Relaxed structures: HfFe2InSb

In HfFe2InSb, every In atom was replaced by Al or Sn. Each began in the structure of HfFe2InSb, and the atoms and the lattice relaxed within its symmetry.

HfFe2AlSb (P4mm), held on the lattice of HfFe2InSb, spin-polarized, relaxed in PBE (VASP):
{"group": "P4mm", "cell": {"a": 3.748, "c": 13.49}, "sites": [["Al", "1a", 0, 0, 0.3866], ["Al", "1b", 0.5, 0.5, 0.8867], ["Fe", "2c", 0, 0.5, 0.2607], ["Fe", "2c", 0, 0.5, 0.7608], ["Hf", "1a", 0, 0, 0.9901], ["Hf", "1b", 0.5, 0.5, 0.49], ["Sb", "1a", 0, 0, 0.6018], ["Sb", "1b", 0.5, 0.5, 0.1017]]}
